Computed properties of CuAgAl2O4 (R-3m)

CuAgAl2O4 was modelled from CuAlO2 (R-3m) by making a 1 + 1 superlattice of Cu and Ag (0001) planes.

How was it computed?
r2SCAN: meta-GGA DFT (VASP), gave the structure
HSE06: hybrid DFT (VASP), at the r2SCAN geometry
PBEsol: plane-wave DFT (Quantum ESPRESSO), relaxed for itself

Computing times, on virtual CPUs of a shared Intel Xeon server
Method | k-points | One run
r2SCAN (VASP) | 9×9×9 | not given
PBEsol (Quantum ESPRESSO) | 9×9×9 | 4.6 min on 2 CPUs
SCAN+rVV10 (VASP) | 9×9×9 | not given
mBJ (VASP) | 9×9×9 | not given
r2SCAN0 (VASP) | 5×5×5 | not given
HSE06 (VASP) | 5×5×5 | not given
RPA@r2SCAN (VASP) | n/a | not given
One run is the wall time to compute the 8-atom cell from scratch, at fixed geometry with those k-points, plus any analysis of its bands, orbitals and charges, which differs between methods. The RPA's time for a cell covers about twenty starts of its program, on the primitive cell and several k-meshes, which count as one run.

Where are the atoms?
The crystal is trigonal (R-3m). Its primitive cell in fractional coordinates:
a, b, c = 2.863, 2.863, 11.898 Å; α, β, γ = 83.09°, 83.09°, 60°
O 0.9403 0.9403 0.1792
O 0.4472 0.4472 0.6583
O 0.5528 0.5528 0.3417
O 0.0597 0.0597 0.8208
Al 0.2466 0.2466 0.2603
Al 0.7534 0.7534 0.7397
Ag 0 0 0
Cu 0.5 0.5 0.5

Al has 6 O at 1.91 Å.

What does the calculation predict?
Method | Band gap (eV) | Formation energy (eV/atom) | Volume per atom (Å³) | Harmonic-mean electron mass (m_e)
r2SCAN | 1.34 | −2.285 | 10.45 | 0.779
HSE06 | 2.42 | n/a | n/a | n/a
PBEsol | 1.13 | −2.071 | 10.45 | 0.720

In r2SCAN the gap is indirect; the valence edge is mainly Cu d. In VASP, PBEsol gives a band gap of 1.23 eV (while in Quantum ESPRESSO it gives 1.13 eV). r2SCAN0 typically makes a semiconductor's gap 0.7 eV too wide. The hybrid r2SCAN0 in the program VASP disagrees on the band gap, giving 3.40 eV.

What is known of its stability?
At 0 K, the machine-learned potential MACE-MPA-0 finds no imaginary vibration in a supercell of 32 atoms. The RPA's numerical error is about 5 meV per atom in a crystal with a clear gap and 15 in one without, or at times three times that, so it doesn't resolve smaller differences. In RPA@r2SCAN (VASP), at the r2SCAN geometry, this crystal's formation energy from the elements is −2.294 eV/atom.